Crystal record: KTi3O6 (P21/m)

The starting structure is a calculated one from the Alexandria database (agm006047873).

r2SCAN: meta-GGA DFT (our DFT code), gave the structure
HSE06: hybrid DFT (our DFT code), at the r2SCAN geometry
PBEsol: plane-wave DFT (our DFT code), relaxed for itself

Computing times, on virtual CPUs of a shared AMD EPYC server
Method | k-points | One run
r2SCAN (our DFT code) | 4×11×4 | 2.1 min on 2 CPUs
r2SCAN (VASP) | 4×11×4 | not given
PBEsol (our DFT code) | 4×11×4 | 80 s on 2 CPUs
r2SCAN (our DFT code, second run) | 4×11×4 | 98 s on 2 CPUs
r2SCAN-L (VASP) | 4×11×4 | not given
HSE06 (our DFT code) | 4×10×4 | 90 s on 16 CPUs
HSE12s (our DFT code) | 4×10×4 | 1.7 min on 16 CPUs
PBEsol+DMFT (w2dynamics) | 12×4×4 | not given
One run is the wall time to compute the 20-atom cell from scratch, at fixed geometry with those k-points, plus any analysis of its bands, orbitals and charges, which differs between methods. DMFT's k-points and times are for primitive cells, which can have fewer atoms, and one run covers its bands and all the iterations of its loop.

r2SCAN tends to overstate a metal's moments. HSE06 tends to make a metal's bands too wide and its moments too large, so a GGA is often nearer to measurement. The density of states is a broadened average over interpolated bands, and can be 20% or more from the value at the Fermi level itself. The spins were started parallel, and another order may lie lower.

Property | Method and value
Formation energy (eV/atom) | r2SCAN gives −3.088, PBEsol gives −2.897
Spin moment per atom (μB) | r2SCAN gives 0.10, HSE06 gives 0.10, PBEsol gives 0.09
Volume per atom (Å³) | r2SCAN gives 12.02, PBEsol gives 11.84
Bulk modulus (GPa) | PBEsol gives 104
Density of states within 0.4 eV of E_F (states/eV per atom) | r2SCAN gives 0.35, HSE06 gives 0.09, PBEsol gives 0.51
Shear modulus (GPa) | PBEsol gives 52

It has no band gap in r2SCAN, and the states at the Fermi level are mainly Ti d. It has none in HSE06 or HSE12s either. Dynamical mean-field theory (PBEsol+DMFT in w2dynamics; U = 4.6 eV and J = 0.57 eV on Ti d; a static U of 8 eV on O p) describes the paramagnet at 600 K. Such results depend on U and J, and some true Mott insulators stay metals. The paramagnet is a Fermi liquid. It has a mass enhancement of 1.2 and no large unscreened d moment. These are doubtful, since the loop parted the Ti sites' d counts by 0.5 electrons, which may be an artefact of its fixed density.

At 0 K, PBEsol finds no imaginary vibration at the zone centre.

Monoclinic, P21/m (No. 11), with a = 9.373 Å, b = 2.937 Å, c = 9.388 Å, β = 111.5°
O 2e (0.663, 1/4, 0.146), 2e (0.240, 1/4, 0.325), 2e (0.794, 1/4, 0.427), 2e (0.472, 1/4, 0.604), 2e (0.059, 1/4, 0.769), 2e (0.120, 3/4, 0.055)
K 2e (0.376, 1/4, 0.116)
Ti 2e (0.041, 1/4, 0.152), 2e (0.654, 1/4, 0.534), 2e (0.235, 1/4, 0.726)